Relaxed structures: HfZr2N

One point defect at a time was put into HfZr2N: N vacancy; Hf vacancy. The perfect cell has 32 atoms. Its lattice was held, and the atoms relaxed.

A neutral N vacancy in HfZr2N (Cmc21), 32-atom cell, relaxed in r2SCAN:
31
Lattice="-6.4732 0 5.203 -6.4732 0 -5.203 4.8549 -8.5054 0" pbc="T T T"
Zr -6.521 -3.788 -2.681
Zr -3.193 -3.784 -2.683
Hf -4.856 -6.554 -2.6
Hf -1.626 -6.549 -2.6
Zr -8.074 -0.984 -2.641
Zr -4.855 -0.959 -2.606
N -6.47 -5.706 -1.374
N -3.24 -5.692 -1.382
N 0 -5.685 -1.385
Zr 1.618 -4.767 -0.086
Zr -8.103 -4.719 -0.096
Zr -4.856 -4.727 -0.11
Zr -1.606 -4.714 -0.097
Zr -6.472 -7.536 0.028
Zr -3.224 -7.522 -0.006
Zr 0.002 -7.523 0.006
Zr 3.222 -7.535 -0.016
Hf -9.66 -1.906 -0.039
Hf -6.465 -1.949 0.003
Hf -3.244 -1.948 0.006
Hf -0.047 -1.908 -0.038
N -8.069 -2.821 1.209
N -4.854 -2.819 1.209
N -1.641 -2.821 1.212
Zr -6.473 -3.791 2.493
Zr -3.235 -3.789 2.495
Hf -4.853 -6.557 2.601
Hf -1.612 -6.555 2.612
Zr -8.108 -0.988 2.563
Zr -4.857 -0.982 2.602
N -3.238 -5.685 3.817

A neutral N vacancy in HfZr2N (Cmc21), 32-atom cell, relaxed in PBEsol:
31
Lattice="-6.4123 0 5.1491 -6.4123 0 -5.1491 4.8092 -8.4072 0" pbc="T T T"
Hf -4.809 -6.487 -2.581
Hf -1.61 -6.485 -2.578
Zr -6.453 -3.738 -2.643
Zr -3.17 -3.737 -2.646
Zr -7.998 -0.965 -2.617
Zr -4.809 -0.946 -2.594
N -6.409 -5.632 -1.354
N -3.209 -5.62 -1.359
N 0 -5.614 -1.361
Zr -8.026 -4.666 -0.091
Zr -4.811 -4.675 -0.099
Zr -1.593 -4.661 -0.093
Zr 1.602 -4.715 -0.077
Zr -6.412 -7.456 0.014
Zr 3.197 -7.456 -0.022
Zr -3.199 -7.444 -0.012
Zr 0.002 -7.449 -0.01
Hf -9.581 -1.876 -0.04
Hf -6.407 -1.915 -0.004
Hf -3.211 -1.916 -0.002
Hf -0.033 -1.878 -0.038
N -7.999 -2.795 1.206
N -4.809 -2.791 1.207
N -1.62 -2.793 1.209
Zr -6.412 -3.744 2.473
Zr -3.205 -3.743 2.475
Zr -8.03 -0.971 2.534
Hf -4.808 -6.494 2.571
Hf -1.597 -6.487 2.575
Zr -4.811 -0.96 2.562
N -3.208 -5.614 3.787

A neutral Hf vacancy in HfZr2N (Cmc21), 32-atom cell, relaxed in r2SCAN:
31
Lattice="-6.4732 0 5.203 -6.4732 0 -5.203 4.8549 -8.5054 0" pbc="T T T"
N -4.859 -2.909 -3.956
Zr -6.498 -3.811 -2.687
Zr -3.205 -3.803 -2.696
Hf -1.659 -6.517 -2.6
Zr -8.109 -1.03 -2.573
Zr -4.872 -1.028 -2.607
N -0.02 -5.693 -1.421
N -6.542 -5.652 -1.313
N -3.168 -5.633 -1.32
Zr -4.861 -4.767 -0.153
Zr 1.617 -4.706 -0.18
Zr -3.244 -7.47 -0.063
Zr -8.14 -4.697 -0.078
Zr -1.566 -4.704 -0.072
Zr -6.472 -7.489 -0.047
Zr 0.019 -7.508 -0.049
Zr 3.213 -7.503 -0.043
Hf -0.009 -1.953 0.017
Hf -9.711 -1.946 0.025
Hf -6.463 -1.937 0.012
Hf -3.235 -1.941 0.01
N -8.087 -2.802 1.24
N -4.855 -2.832 1.191
N -1.617 -2.817 1.236
Zr -6.466 -3.787 2.493
Zr -3.247 -3.795 2.486
Hf -4.853 -6.568 2.567
Hf -1.576 -6.521 2.607
Zr -8.074 -0.982 2.615
Zr -4.834 -1.03 2.614
N -3.216 -5.688 3.785

A neutral Hf vacancy in HfZr2N (Cmc21), 32-atom cell, relaxed in PBEsol:
31
Lattice="-6.4123 0 5.1491 -6.4123 0 -5.1491 4.8092 -8.4072 0" pbc="T T T"
N -4.813 -2.863 -3.912
Zr -6.426 -3.768 -2.655
Zr -3.185 -3.758 -2.661
Hf -1.645 -6.458 -2.575
Zr -8.037 -1.002 -2.561
Zr -4.821 -1 -2.592
N -0.018 -5.625 -1.393
N -6.472 -5.593 -1.298
N -3.146 -5.579 -1.302
Zr 1.601 -4.665 -0.152
Zr -6.408 -7.409 -0.054
Zr -3.217 -7.395 -0.067
Zr -4.813 -4.707 -0.144
Zr -8.061 -4.645 -0.071
Zr -1.555 -4.65 -0.064
Zr 0.02 -7.429 -0.043
Zr 3.183 -7.424 -0.041
Hf -9.624 -1.915 0.015
Hf -6.406 -1.905 0
Hf -3.204 -1.912 -0.004
Hf -0.002 -1.918 0.008
N -8.014 -2.778 1.234
N -4.81 -2.807 1.187
N -1.597 -2.788 1.23
Hf -4.808 -6.502 2.535
Zr -6.407 -3.737 2.473
Zr -3.215 -3.746 2.466
Hf -1.56 -6.462 2.575
Zr -8.004 -0.96 2.573
Zr -4.784 -1.004 2.567
N -3.188 -5.619 3.758
